Relaxed structures: Zr3Ta2C5

In Zr3Ta2C5, one Zr atom in 9 (site 2 of 2) was replaced by Na, Ti or W. All runs used one cell of 30 atoms, in which the atoms and the lattice relaxed.

Na substituting for Zr (site 2 of 2) in Zr3Ta2C5 (C2/m), 1 in 9, relaxed in r2SCAN:
{"group": "C2/m", "cell": {"a": 5.621, "b": 9.737, "c": 13.517, "beta": 97.93}, "sites": [["C", "2a", 0, 0, 0], ["C", "4g", 0, 0.3336, 0], ["C", "4i", 0.0976, 0.5, 0.7923], ["C", "4i", 0.1924, 0, 0.6089], ["C", "8j", 0.0977, 0.1667, 0.7932], ["C", "8j", 0.2082, 0.328, 0.6089], ["Na", "2d", 0, 0.5, 0.5], ["Ta", "4i", 0.1048, 0, 0.3023], ["Ta", "8j", 0.0991, 0.3353, 0.3024], ["Zr", "4h", 0, 0.1666, 0.5], ["Zr", "4i", 0.2018, 0.5, 0.1021], ["Zr", "8j", 0.2003, 0.1672, 0.1024]]}

Na substituting for Zr (site 2 of 2) in Zr3Ta2C5 (C2/m), 1 in 9, relaxed in PBE:
{"group": "C2/m", "cell": {"a": 5.628, "b": 9.749, "c": 13.529, "beta": 97.93}, "sites": [["C", "2a", 0, 0, 0], ["C", "4g", 0, 0.3336, 0], ["C", "4i", 0.0978, 0.5, 0.7928], ["C", "4i", 0.1928, 0, 0.6087], ["C", "8j", 0.0978, 0.1667, 0.7935], ["C", "8j", 0.2079, 0.3282, 0.6087], ["Na", "2d", 0, 0.5, 0.5], ["Ta", "4i", 0.1046, 0, 0.3021], ["Ta", "8j", 0.099, 0.3353, 0.3021], ["Zr", "4h", 0, 0.1666, 0.5], ["Zr", "4i", 0.2018, 0.5, 0.1021], ["Zr", "8j", 0.2003, 0.1672, 0.1023]]}

Ti substituting for Zr (site 2 of 2) in Zr3Ta2C5 (C2/m), 1 in 9, relaxed in r2SCAN:
{"group": "C2/m", "cell": {"a": 5.605, "b": 9.71, "c": 13.396, "beta": 98.08}, "sites": [["C", "2a", 0, 0, 0], ["C", "4g", 0, 0.3332, 0], ["C", "4i", 0.0965, 0.5, 0.7897], ["C", "4i", 0.2073, 0, 0.6018], ["C", "8j", 0.0967, 0.1666, 0.7903], ["C", "8j", 0.197, 0.3368, 0.6017], ["Ta", "4i", 0.1031, 0, 0.304], ["Ta", "8j", 0.1008, 0.3341, 0.304], ["Ti", "2d", 0, 0.5, 0.5], ["Zr", "4h", 0, 0.1667, 0.5], ["Zr", "4i", 0.2013, 0.5, 0.1031], ["Zr", "8j", 0.2011, 0.1668, 0.1031]]}

Ti substituting for Zr (site 2 of 2) in Zr3Ta2C5 (C2/m), 1 in 9, relaxed in PBE:
{"group": "C2/m", "cell": {"a": 5.611, "b": 9.72, "c": 13.407, "beta": 98.09}, "sites": [["C", "2a", 0, 0, 0], ["C", "4g", 0, 0.3332, 0], ["C", "4i", 0.0966, 0.5, 0.7902], ["C", "4i", 0.2071, 0, 0.6016], ["C", "8j", 0.0968, 0.1666, 0.7907], ["C", "8j", 0.197, 0.3367, 0.6016], ["Ta", "4i", 0.1028, 0, 0.304], ["Ta", "8j", 0.1009, 0.3339, 0.304], ["Ti", "2d", 0, 0.5, 0.5], ["Zr", "4h", 0, 0.1667, 0.5], ["Zr", "4i", 0.2013, 0.5, 0.1031], ["Zr", "8j", 0.2011, 0.1667, 0.1031]]}

W substituting for Zr (site 2 of 2) in Zr3Ta2C5 (C2/m), 1 in 9, relaxed in r2SCAN:
{"group": "C2/m", "cell": {"a": 5.6, "b": 9.702, "c": 13.383, "beta": 98.01}, "sites": [["C", "2a", 0, 0, 0], ["C", "4g", 0, 0.3331, 0], ["C", "4i", 0.0959, 0.5, 0.7876], ["C", "4i", 0.2049, 0, 0.6012], ["C", "8j", 0.0969, 0.1667, 0.7904], ["C", "8j", 0.1982, 0.3355, 0.6012], ["Ta", "4i", 0.0998, 0, 0.3047], ["Ta", "8j", 0.1024, 0.3325, 0.3047], ["W", "2d", 0, 0.5, 0.5], ["Zr", "4h", 0, 0.1667, 0.5], ["Zr", "4i", 0.2016, 0.5, 0.1028], ["Zr", "8j", 0.2008, 0.167, 0.1032]]}

W substituting for Zr (site 2 of 2) in Zr3Ta2C5 (C2/m), 1 in 9, relaxed in PBE:
{"group": "C2/m", "cell": {"a": 5.608, "b": 9.714, "c": 13.395, "beta": 98.02}, "sites": [["C", "2a", 0, 0, 0], ["C", "4g", 0, 0.333, 0], ["C", "4i", 0.0961, 0.5, 0.7882], ["C", "4i", 0.2055, 0, 0.6009], ["C", "8j", 0.097, 0.1667, 0.7908], ["C", "8j", 0.1978, 0.3358, 0.6009], ["Ta", "4i", 0.0998, 0, 0.3045], ["Ta", "8j", 0.1024, 0.3324, 0.3045], ["W", "2d", 0, 0.5, 0.5], ["Zr", "4h", 0, 0.1668, 0.5], ["Zr", "4i", 0.2015, 0.5, 0.1028], ["Zr", "8j", 0.2009, 0.1669, 0.1031]]}
